Computed properties of Mg2SnTe3 (P-3m1)

This crystal was built from Ca2SnTe3 (P-3m1) by replacing Ca by Mg.

The geometry is from r2SCAN (our DFT code, 500 eV cutoff) under symmetry constraints. Single-point runs followed with the hybrid HSE06 (VASP). Values from PBEsol (our DFT code) and the machine-learned potential PET-OMat-S follow a separate relaxation.

Computing times, on virtual CPUs of a shared AMD EPYC server
Method | k-points | One run
r2SCAN (our DFT code) | 10×10×4 | 54 s on 1 CPU
PBEsol (our DFT code) | 10×10×4 | 36 s on 1 CPU
HSE06 (VASP) | 6×6×2 | not given
PET-OMat-S | n/a | under 1 s on 1 CPU
One run is the wall time to compute the 6-atom cell from scratch, at fixed geometry with those k-points, plus any analysis of its bands, orbitals and charges, which differs between methods.

Spin-orbit coupling is left out of the properties listed below, though the crystal holds Te. The density of states is a broadened average over interpolated bands, and can be 20% or more from the value at the Fermi level itself.

The crystal is trigonal, P-3m1 (No. 164), with a = 4.313 Å, c = 10.619 Å. Its sites are Mg 2d (1/3, 2/3, 0.3402); Sn 1a (0, 0, 0); Te 1b (0, 0, 1/2), 2d (2/3, 1/3, 0.1846).

At 0 K, PBEsol finds no imaginary vibration at the zone centre.

Property | Method and value
Band gap (eV) | r2SCAN gives 0.06, HSE06 gives 0.14, PBEsol gives 0.00
Formation energy (eV/atom) | r2SCAN gives −0.724, PBEsol gives −0.634, PET-OMat-S gives −0.629
Volume per atom (Å³) | r2SCAN gives 28.51, PBEsol gives 27.70, PET-OMat-S gives 28.83
Bulk modulus (GPa) | PBEsol gives 48, PET-OMat-S gives 43
Density of states at E_F (states/eV per atom) | PBEsol gives 0.05
Shear modulus (GPa) | PBEsol gives 27, PET-OMat-S gives 25
Debye temperature from elasticity (K) | PBEsol gives 242, PET-OMat-S gives 233
Highest phonon at Γ (cm⁻¹) | PBEsol gives 252, PET-OMat-S gives 244